Crystal record: TiIrRhPb (I-4m2)

TiIrRhPb was derived from TiIrRhIn (I-4m2) by replacing In by Pb.

Method
r2SCAN: meta-GGA DFT (our DFT code), gave the structure
HSE06: hybrid DFT (our DFT code), relaxed for itself
PBEsol: plane-wave DFT (our DFT code), relaxed for itself
PBEsol+SOC: all-electron DFT (FLEUR), at the r2SCAN geometry

Computing times, on virtual CPUs of a shared AMD EPYC server
Method | k-points | One run
r2SCAN (our DFT code) | 12×12×12 | 59 s on 1 CPU
r2SCAN (VASP) | 12×12×12 | not given
PBEsol (our DFT code) | 12×12×12 | 35 s on 1 CPU
PBEsol+SOC (FLEUR) | 12×12×12 | not given
r2SCAN+SOC (our DFT code) | 12×12×12 | 1.9 min on 1 CPU
HSE06 (our DFT code) | 10×10×10 | 38 s on 6 CPUs
HSE12 (our DFT code) | 10×10×10 | 38 s on 6 CPUs
One run is the wall time to compute the 4-atom cell from scratch, at fixed geometry with those k-points, plus any analysis of its bands, orbitals and charges, which differs between methods.

The Fermi velocity is from interpolated bands, which at times puts it 10 to 20% too low. HSE06 tends to make a metal's bands too wide and its moments too large, so a GGA is often nearer to measurement. The density of states is a broadened average over interpolated bands, and can be 20% or more from the value at the Fermi level itself.

Structure
The crystal is tetragonal (I-4m2). Its primitive cell in POSCAR format:
TiIrRhPb
1.0
-2.0742 -2.0742 3.7786
2.0742 2.0742 3.7786
-2.0742 2.0742 -3.7786
Ti Rh Pb Ir
1 1 1 1
Direct
0 0 0
0.25 0.75 0.5
0.5 0.5 0
0.75 0.25 0.5

Stability
At 0 K, r2SCAN finds no imaginary vibration at the zone centre.

Properties
Formation energy (eV/atom): r2SCAN gives −0.406, HSE06 gives −0.559, PBEsol gives −0.340
Volume per atom (Å³): r2SCAN gives 16.26, HSE06 gives 16.03, PBEsol gives 15.98
Bulk modulus (GPa): HSE06 gives 212, PBEsol gives 206
Density of states at E_F (states/eV per atom): r2SCAN gives 0.38, HSE06 gives 0.09, PBEsol gives 0.48, PBEsol+SOC gives 0.53
Shear modulus (GPa): HSE06 gives 86, PBEsol gives 74
Debye temperature from elasticity (K): HSE06 gives 324, PBEsol gives 302
Highest phonon at Γ (cm⁻¹): r2SCAN gives 230, HSE06 gives 242, PBEsol gives 230
Mean Fermi velocity (10⁵ m/s): r2SCAN gives 2.6, PBEsol gives 2.5, PBEsol+SOC gives 2.4

It has no band gap in r2SCAN, and the states at the Fermi level are mainly Ti d and Rh d. It has none in HSE06 or HSE12 either. Local-orbital PBEsol in the program CP2K disagrees on the formation energy, giving −0.168 eV/atom.